Relaxed structures: Ca3Mn2O7

The amount of Al in Ca3Mn2O7 was varied, by putting it in place of one Mn atom in cells of 48 and 24 atoms. In each cell the atoms and the lattice relaxed.

Ca3Mn2O7 (Cmc21), spin-polarized, not the ground state, relaxed in r2SCAN+rVV10:
{"group": "Cmc2_1", "cell": {"a": 19.284, "b": 5.222, "c": 5.227}, "sites": [["Ca", "4a", 0, 0.2524, 0.0124], ["Ca", "8b", 0.1866, 0.2548, 0.9538], ["Mn", "8b", 0.0981, 0.2498, 0.4801], ["O", "4a", 0, 0.1932, 0.471], ["O", "8b", 0.0865, 0.4596, 0.7705], ["O", "8b", 0.1075, 0.0397, 0.1907], ["O", "8b", 0.1954, 0.2896, 0.4845]]}

Ca3Mn2O7 (Cmc21), spin-polarized, not the ground state, relaxed in HSE06:
{"group": "Cmc2_1", "cell": {"a": 19.265, "b": 5.236, "c": 5.24}, "sites": [["Ca", "4a", 0, 0.252, 0.011], ["Ca", "8b", 0.1863, 0.2558, 0.954], ["Mn", "8b", 0.0981, 0.2497, 0.4799], ["O", "4a", 0, 0.1934, 0.4699], ["O", "8b", 0.0866, 0.4617, 0.7683], ["O", "8b", 0.1079, 0.0374, 0.193], ["O", "8b", 0.1949, 0.2913, 0.4858]]}

Al substituting for Mn in Ca3Mn2O7 (Cmc21), 12.5% Al, spin-polarized, not the ground state, relaxed in r2SCAN:
48
Lattice="-0.0062 -5.2395 5.2372 0.0056 -5.2402 -5.2379 9.6428 2.6204 -0.0105" pbc="T T T"
O 2.111 -5.064 -3.645
O 7.558 -2.414 -3.629
O 5.875 -4.152 -2.552
Ca 0.027 -3.902 -2.649
O 3.762 -6.795 -2.55
Mn 1.903 -6.552 -2.518
O 0.002 -6.23 -2.466
Mn 7.753 -3.927 -2.52
Ca 3.591 -3.863 -2.395
Ca 6.042 -1.269 -2.385
O 1.643 -8.045 -1.396
O 7.992 -5.452 -1.426
O 7.968 -0.21 -1.422
O 1.712 -2.787 -1.348
O 2.102 -5.426 -1.029
O 7.557 -2.831 -1.005
Ca 0.025 -6.58 -0.056
O 3.77 -8.968 0.045
Ca 0.001 -1.307 -0.034
Mn 1.893 -9.171 0.1
Mn 7.752 -6.545 0.1
O 5.875 -6.339 0.054
Mn 1.887 -3.934 0.106
O 3.764 -3.721 0.108
O 9.635 -1.62 0.111
Mn 7.748 -1.313 0.095
O 5.871 -1.103 0.085
O 9.638 -6.836 0.184
Ca 3.597 -6.584 0.235
Ca 6.038 -3.954 0.243
Ca 3.564 -1.335 0.193
Ca 6.048 1.279 0.222
O 1.725 -7.716 1.246
O 7.957 -5.02 1.187
O 1.638 -2.432 1.227
O 7.984 0.207 1.197
O 2.018 -5.066 1.56
O 7.582 -2.405 1.62
Ca 0.004 -3.931 2.553
O 3.772 -6.707 2.717
Al 1.89 -6.543 2.722
O 5.883 -4.12 2.695
Mn 7.77 -3.921 2.718
O 9.638 -3.698 2.736
Ca 3.578 -3.929 2.825
Ca 6.031 -1.287 2.844
O 1.999 -5.377 4.196
O 7.592 -2.829 4.234

Al substituting for Mn in Ca3Mn2O7 (Cmc21), 12.5% Al, spin-polarized, not the ground state, relaxed in PBEsol:
48
Lattice="-0.0062 -5.2057 5.2112 0.0048 -5.2077 -5.2132 9.6095 2.6045 -0.0094" pbc="T T T"
O 2.103 -5.014 -3.609
O 7.524 -2.389 -3.602
Ca 0.033 -3.87 -2.659
O 3.746 -6.762 -2.553
Mn 1.899 -6.513 -2.508
O 5.858 -4.14 -2.547
Mn 7.73 -3.904 -2.51
O 0.002 -6.172 -2.439
Ca 3.585 -3.827 -2.368
Ca 6.014 -1.258 -2.358
O 1.628 -8.008 -1.408
O 7.977 -5.432 -1.434
O 1.69 -2.786 -1.357
O 7.95 -0.22 -1.427
O 2.105 -5.41 -1.009
O 7.517 -2.823 -0.991
Ca 0.031 -6.538 -0.064
Ca 0.008 -1.303 -0.075
O 3.758 -8.9 0.049
O 5.853 -6.288 0.048
Mn 1.888 -9.11 0.098
Mn 7.725 -6.502 0.096
Mn 1.885 -3.907 0.103
O 3.754 -3.69 0.102
O 9.597 -1.627 0.116
Mn 7.723 -1.302 0.092
O 5.85 -1.083 0.084
O 9.6 -6.812 0.181
Ca 3.558 -1.325 0.192
Ca 6.02 1.271 0.239
Ca 3.589 -6.537 0.274
Ca 6.008 -3.926 0.262
O 1.694 -7.651 1.218
O 7.936 -4.976 1.166
O 1.617 -2.399 1.206
O 7.976 0.219 1.178
O 2.019 -5.015 1.566
O 7.538 -2.379 1.62
Ca 0.011 -3.917 2.517
O 3.778 -6.681 2.699
Al 1.887 -6.5 2.709
O 5.856 -4.103 2.679
Mn 7.747 -3.892 2.703
O 9.586 -3.656 2.727
Ca 3.571 -3.916 2.83
Ca 5.998 -1.282 2.848
O 2.008 -5.355 4.193
O 7.547 -2.82 4.222

Al substituting for Mn in Ca3Mn2O7 (Cmc21), 12.5% Al, spin-polarized, not the ground state, relaxed in r2SCAN+rVV10:
48
Lattice="-0.006 -5.2205 5.2156 0.0058 -5.2218 -5.2169 9.6285 2.6107 -0.0103" pbc="T T T"
O 2.099 -5.044 -3.629
O 7.557 -2.402 -3.61
Ca 0.028 -3.889 -2.633
O 3.759 -6.763 -2.535
Mn 1.9 -6.529 -2.508
O 0.003 -6.214 -2.461
O 5.864 -4.129 -2.538
Mn 7.742 -3.914 -2.51
Ca 3.588 -3.852 -2.39
Ca 6.031 -1.266 -2.381
O 1.645 -8.017 -1.392
O 7.976 -5.437 -1.424
O 7.949 -0.213 -1.419
O 1.716 -2.776 -1.344
O 2.091 -5.408 -1.023
O 7.556 -2.825 -0.996
O 3.767 -8.945 0.048
Ca 0.026 -6.556 -0.05
Ca 0.002 -1.3 -0.029
Mn 1.89 -9.138 0.099
Mn 7.741 -6.522 0.099
O 5.864 -6.326 0.056
Mn 1.884 -3.919 0.105
O 3.76 -3.716 0.113
O 9.621 -1.607 0.104
Mn 7.737 -1.309 0.095
O 5.859 -1.108 0.09
O 9.624 -6.802 0.18
Ca 3.594 -6.558 0.228
Ca 6.025 -3.937 0.236
Ca 3.56 -1.327 0.186
Ca 6.037 1.276 0.215
O 1.729 -7.687 1.24
O 7.937 -4.999 1.179
O 1.639 -2.423 1.221
O 7.968 0.209 1.189
O 2.007 -5.049 1.554
O 7.581 -2.393 1.617
Ca 0.005 -3.92 2.548
O 3.77 -6.675 2.71
Al 1.888 -6.52 2.71
O 5.87 -4.096 2.689
Mn 7.759 -3.907 2.706
O 9.623 -3.695 2.72
Ca 3.574 -3.917 2.808
Ca 6.019 -1.286 2.827
O 1.988 -5.358 4.178
O 7.591 -2.822 4.221

Al substituting for Mn in Ca3Mn2O7 (Cmc21), 25% Al, spin-polarized, not the ground state, relaxed in r2SCAN (doubtful):
24
Lattice="-0.0002 -5.2367 -0.0003 0.0135 -0.0004 -5.2288 9.6271 2.6187 -0.0244" pbc="T T T"
O 3.779 -3.741 -5.155
O 5.871 -1.117 -5.169
Mn 1.9 -3.93 -5.129
O 9.628 -1.591 -5.088
Ca 3.565 -1.341 -5.065
Mn 7.75 -1.308 -5.139
Ca 6.045 1.282 -5.017
O 7.956 0.218 -4.054
O 1.729 -2.507 -3.95
O 2.045 0.131 -3.711
O 7.581 -2.403 -3.618
Ca 0.038 -3.919 -2.634
O 3.77 -1.482 -2.512
Al 1.901 -1.305 -2.516
O 0.007 -1.073 -2.492
O 5.878 1.119 -2.55
Mn 7.763 1.317 -2.522
Ca 3.568 -3.887 -2.441
Ca 6.029 -1.274 -2.406
O 7.962 -0.218 -1.436
O 1.701 -2.747 -1.316
O 2.006 -0.103 -1.083
O 7.592 -2.839 -1.003
Ca 0.029 -1.321 -0.009

Al substituting for Mn in Ca3Mn2O7 (Cmc21), 25% Al, spin-polarized, not the ground state, relaxed in PBEsol:
24
Lattice="-0.0019 -5.2013 -0.0013 0.0118 -0.0013 -5.1937 9.6176 2.604 -0.0206" pbc="T T T"
Mn 1.899 -3.902 -5.094
O 3.769 -3.706 -5.115
O 9.605 -1.6 -5.057
Mn 7.742 -1.294 -5.107
O 5.869 -1.095 -5.134
Ca 3.573 -1.325 -4.999
Ca 6.024 1.275 -4.96
O 1.692 -2.466 -3.955
O 7.958 0.233 -4.044
O 2.038 0.164 -3.659
O 7.558 -2.372 -3.582
Ca 0.049 -3.898 -2.641
O 3.782 -1.495 -2.515
Al 1.912 -1.296 -2.497
O 5.876 1.099 -2.535
Mn 7.767 1.314 -2.503
O 9.604 1.556 -2.483
Ca 3.576 -3.857 -2.405
Ca 6 -1.263 -2.376
O 7.961 -0.231 -1.442
O 1.68 -2.756 -1.331
O 7.563 -2.831 -0.983
O 2.022 -0.124 -1.043
Ca 0.04 -1.315 -0.037

Al substituting for Mn in Ca3Mn2O7 (Cmc21), 25% Al, spin-polarized, not the ground state, relaxed in r2SCAN+rVV10:
24
Lattice="0.0002 -5.2186 -0.0008 0.014 -0.0008 -5.2092 9.6116 2.6089 -0.025" pbc="T T T"
Mn 1.898 -3.918 -5.111
O 3.774 -3.737 -5.132
O 9.613 -1.579 -5.075
Ca 3.56 -1.334 -5.052
Mn 7.738 -1.304 -5.12
O 5.858 -1.123 -5.147
Ca 6.032 1.279 -5.003
O 7.937 0.221 -4.043
O 1.731 -2.505 -3.929
O 2.034 0.123 -3.703
O 7.58 -2.39 -3.599
Ca 0.042 -3.908 -2.617
O 3.767 -1.472 -2.5
Al 1.9 -1.301 -2.508
O 0.006 -1.077 -2.486
O 5.865 1.122 -2.537
Mn 7.752 1.312 -2.513
Ca 3.563 -3.877 -2.439
Ca 6.016 -1.272 -2.403
O 7.945 -0.221 -1.434
O 1.703 -2.73 -1.306
O 1.996 -0.097 -1.087
O 7.59 -2.834 -0.994
Ca 0.032 -1.315 -0.003
